Relaxed structures: V3Au2

One point defect at a time was put into V3Au2: V vacancy (8-fold site); Au vacancy; V-on-Au antisite. The perfect cell has 25 atoms. Its lattice was held, and the atoms relaxed.

V3Au2 (I4/mmm), relaxed in rVV10 (our DFT code):
{"group": "I4/mmm", "cell": {"a": 3.097, "c": 16.133}, "sites": [["Au", "4e", 0, 0, 0.1874], ["V", "2a", 0, 0, 0], ["V", "4e", 0, 0, 0.4158]]}

A neutral V vacancy (8-fold site) in V3Au2 (I4/mmm), 25-atom cell, relaxed in r2SCAN (our DFT code):
{"group": "I4/m", "cell": {"a": 6.888, "c": 15.645}, "sites": [["Au", "4e", 0, 0, 0.1865], ["Au", "16i", 0.0977, 0.3022, 0.3127], ["V", "4e", 0, 0, 0.4126], ["V", "8h", 0.0928, 0.2982, 0.5], ["V", "16i", 0.0979, 0.2938, 0.082]]}

A neutral V vacancy (8-fold site) in V3Au2 (I4/mmm), 25-atom cell, relaxed in PBEsol (Quantum ESPRESSO):
{"group": "I4/m", "cell": {"a": 6.834, "c": 15.517}, "sites": [["Au", "4e", 0, 0, 0.1883], ["Au", "16i", 0.0973, 0.3025, 0.3124], ["V", "4e", 0, 0, 0.4126], ["V", "8h", 0.0936, 0.2989, 0.5], ["V", "16i", 0.0981, 0.2924, 0.0827]]}

A neutral V vacancy (8-fold site) in V3Au2 (I4/mmm), 25-atom cell, relaxed in rVV10 (our DFT code):
{"group": "I4/m", "cell": {"a": 6.925, "c": 16.133}, "sites": [["Au", "4e", 0, 0, 0.1862], ["Au", "16i", 0.0967, 0.3023, 0.3139], ["V", "4e", 0, 0, 0.4148], ["V", "8h", 0.0938, 0.2988, 0.5], ["V", "16i", 0.0977, 0.292, 0.0804]]}

A neutral Au vacancy in V3Au2 (I4/mmm), 25-atom cell, relaxed in r2SCAN (our DFT code):
{"group": "I4", "cell": {"a": 6.888, "c": 15.645}, "sites": [["Au", "2a", 0, 0, 0.612], ["Au", "8c", 0.0991, 0.3029, 0.4881], ["Au", "8c", 0.1001, 0.2922, 0.1085], ["V", "2a", 0, 0, 0.2157], ["V", "2a", 0, 0, 0.3863], ["V", "2a", 0, 0, 0.7994], ["V", "8c", 0.0976, 0.3053, 0.7133], ["V", "8c", 0.098, 0.285, 0.8887], ["V", "8c", 0.0994, 0.3008, 0.3008]]}

A neutral Au vacancy in V3Au2 (I4/mmm), 25-atom cell, relaxed in PBEsol (Quantum ESPRESSO):
{"group": "I4", "cell": {"a": 6.834, "c": 15.517}, "sites": [["Au", "2a", 0, 0, 0.6114], ["Au", "8c", 0.097, 0.3028, 0.4887], ["Au", "8c", 0.1, 0.2908, 0.1079], ["V", "2a", 0, 0, 0.2158], ["V", "2a", 0, 0, 0.3865], ["V", "2a", 0, 0, 0.799], ["V", "8c", 0.0972, 0.3053, 0.713], ["V", "8c", 0.0979, 0.2846, 0.889], ["V", "8c", 0.0991, 0.3011, 0.3011]]}

A neutral Au vacancy in V3Au2 (I4/mmm), 25-atom cell, relaxed in rVV10 (our DFT code):
{"group": "I4", "cell": {"a": 6.925, "c": 16.133}, "sites": [["Au", "2a", 0, 0, 0.6127], ["Au", "8c", 0.1003, 0.2939, 0.1098], ["Au", "8c", 0.1018, 0.3035, 0.4871], ["V", "2a", 0, 0, 0.2172], ["V", "2a", 0, 0, 0.3848], ["V", "2a", 0, 0, 0.7988], ["V", "8c", 0.0981, 0.2867, 0.8862], ["V", "8c", 0.0983, 0.3046, 0.7153], ["V", "8c", 0.0988, 0.3008, 0.3011]]}

A neutral V-on-Au antisite in V3Au2 (I4/mmm), 25-atom cell, spin-polarized, relaxed in r2SCAN (our DFT code) (doubtful):
{"group": "I4", "cell": {"a": 6.888, "c": 15.645}, "sites": [["Au", "2a", 0, 0, 0.6098], ["Au", "8c", 0.0978, 0.2977, 0.1104], ["Au", "8c", 0.1079, 0.3031, 0.4888], ["V", "2a", 0, 0, 0.2158], ["V", "2a", 0, 0, 0.3891], ["V", "2a", 0, 0, 0.8002], ["V", "2a", 0, 0, 0.9869], ["V", "8c", 0.0981, 0.301, 0.3002], ["V", "8c", 0.1007, 0.2965, 0.8871], ["V", "8c", 0.1035, 0.2998, 0.713]]}

A neutral V-on-Au antisite in V3Au2 (I4/mmm), 25-atom cell, spin-polarized, relaxed in PBEsol (Quantum ESPRESSO):
{"group": "I4", "cell": {"a": 6.834, "c": 15.517}, "sites": [["Au", "2a", 0, 0, 0.6096], ["Au", "8c", 0.0987, 0.2947, 0.1098], ["Au", "8c", 0.1042, 0.3029, 0.4893], ["V", "2a", 0, 0, 0.2174], ["V", "2a", 0, 0, 0.3884], ["V", "2a", 0, 0, 0.7982], ["V", "2a", 0, 0, 0.9838], ["V", "8c", 0.0979, 0.3003, 0.3007], ["V", "8c", 0.099, 0.2922, 0.8879], ["V", "8c", 0.1004, 0.3022, 0.713]]}

A neutral V-on-Au antisite in V3Au2 (I4/mmm), 25-atom cell, spin-polarized, relaxed in rVV10 (our DFT code):
{"group": "I4", "cell": {"a": 6.925, "c": 16.133}, "sites": [["Au", "2a", 0, 0, 0.6114], ["Au", "8c", 0.0981, 0.2955, 0.1112], ["Au", "8c", 0.1062, 0.3026, 0.4878], ["V", "2a", 0, 0, 0.2186], ["V", "2a", 0, 0, 0.3859], ["V", "2a", 0, 0, 0.7986], ["V", "2a", 0, 0, 0.9828], ["V", "8c", 0.0985, 0.3002, 0.3007], ["V", "8c", 0.0988, 0.2927, 0.8858], ["V", "8c", 0.1009, 0.3018, 0.7152]]}
